Trigonal Ga4AlP5 from first principles

The starting structure is that of GaP (F-43m), with 1/5 of the Ga replaced by Al in one ordered arrangement.

How was it computed?
VASP relaxed the cell in LDA, with PBE PAW potentials (Al, P, Ga_d), a 450 eV cutoff, Gaussian smearing of 0.02 eV. A copy was also relaxed with the machine-learned potential MACE-MPA-0.

Computing times, on virtual CPUs of a shared server
Method | k-points | One run
LDA (VASP) | 8×8×8 | 5.1 min on 1 CPU
MACE-MPA-0 | n/a | under 1 s on 1 CPU
One run is the wall time to compute the 10-atom cell from scratch, at fixed geometry with those k-points, plus any analysis of its bands, orbitals and charges, which differs between methods.

The formation energy's elemental references include orthorhombic P.

Where are the atoms?
The crystal is trigonal (R3m). Its primitive cell in fractional coordinates:
a, b, c = 3.822, 3.822, 15.758 Å; α, β, γ = 90°, 96.97°, 120°
Al 0.4 0.2 0.6001
P 0.9004 0.9502 0.8506
P 0.1005 0.5502 0.6507
P 0.2994 0.1497 0.4492
P 0.4996 0.7498 0.2494
P 0.7 0.35 0.05
Ga 0.0002 0.0001 0.0003
Ga 0.2005 0.6003 0.8008
Ga 0.5994 0.7997 0.3991
Ga 0.7999 0.3999 0.1998

Al has 4 P at 2.34 to 2.35 Å; Ga has 4 P at 2.34 Å.

What does the calculation predict?
Property | Method and value
Band gap (eV) | LDA gives 1.39
Formation energy (eV/atom) | LDA gives −0.453, MACE-MPA-0 gives −0.471
Volume per atom (Å³) | LDA gives 19.74, MACE-MPA-0 gives 20.86
Bulk modulus (GPa) | LDA gives 90, MACE-MPA-0 gives 83
Harmonic-mean electron mass (m_e) | LDA gives 0.379
Harmonic-mean hole mass (m_e) | LDA gives 0.23
Shear modulus (GPa) | LDA gives 54, MACE-MPA-0 gives 42
Highest TO phonon at Γ (cm⁻¹) | LDA gives 456, MACE-MPA-0 gives 427

In LDA the gap is indirect; the valence edge is mainly P p; the conduction edge is mainly Ga p and P s.

What is known of its stability?
At 0 K, LDA finds no imaginary vibration at the zone centre.